Computed properties of Ca3PbMo2O10 (Pmm2)

Ca3PbMo2O10 was built from Ba2MoO5 (I4mm) by replacing Ba by Pb, then replacing 75% of the Pb by Ca in an ordered pattern.

Method
We optimised the atoms and lattice with plane-wave r2SCAN+rVV10 in VASP, keeping the symmetry. We then ran the hybrid HSE06 (VASP) on the result. For comparison we relaxed it with rev-vdW-DF2 (VASP).

Computing times, on virtual CPUs of a shared AMD EPYC server
Method | k-points | One run
r2SCAN+rVV10 (VASP) | 4×4×3 | 4.2 min on 16 CPUs
rev-vdW-DF2 (VASP) | 4×4×3 | 3.4 min on 6 CPUs
HSE06 (VASP) | 3×3×2 | 11 min on 16 CPUs
One run is the wall time to compute the 16-atom cell from scratch, at fixed geometry with those k-points, plus any analysis of its bands, orbitals and charges, which differs between methods.

A machine-learned potential finds that this structure, once disturbed, distorts and gains at least 109 meV per atom. Spin-orbit coupling is left out of the properties listed below, though the crystal holds Pb. Optical values are for the mean permittivity over polarisations, from direct transitions, broadened by 0.1 eV or more, and lack excitons, local fields and phonons. They have a k-mesh of their own (6×6×4), which can leave them a few per cent off. For HSE06 they come from the transitions of r2SCAN+rVV10, all moved by the difference between the direct gaps, which can jump by a few tenths of an eV where that gap changes its k-point or its bands. The onset of absorption is not the band gap. In tests on known crystals, it was typically 23% too low in PBEsol and 8% too low in r2SCAN, but 9% too high with the hybrid HSE06.

Structure
The crystal is orthorhombic (Pmm2). Its primitive cell in extended XYZ format, in Å:
16
Lattice="0 5.8565 0 5.7191 0 0 0 0 -7.9539" pbc="T T T"
O 0 0 -3.605
O 2.86 2.928 -7.656
O 1.589 4.215 -5.381
O 4.45 1.266 -1.293
O 1.269 1.266 -1.293
O 4.13 4.215 -5.381
O 4.13 1.642 -5.381
O 1.269 4.591 -1.293
O 1.589 1.642 -5.381
O 4.45 4.591 -1.293
Mo 0 0 -1.846
Mo 2.86 2.928 -5.921
Ca 0 2.928 -0.377
Ca 2.86 0 -4.34
Ca 2.86 0 -0.278
Pb 0 2.928 -4.153

Properties
Property | r2SCAN+rVV10 | HSE06 | rev-vdW-DF2
Band gap (eV) | 2.67 | 3.44 | 2.35
Formation energy (eV/atom) | −2.441 | n/a | −2.394
Volume per atom (Å³) | 16.65 | n/a | 17.33
Onset of strong absorption (10 per μm), in eV | 3.09 | 4.12 | 2.78

In r2SCAN+rVV10 the gap is indirect; the valence edge is mainly O p.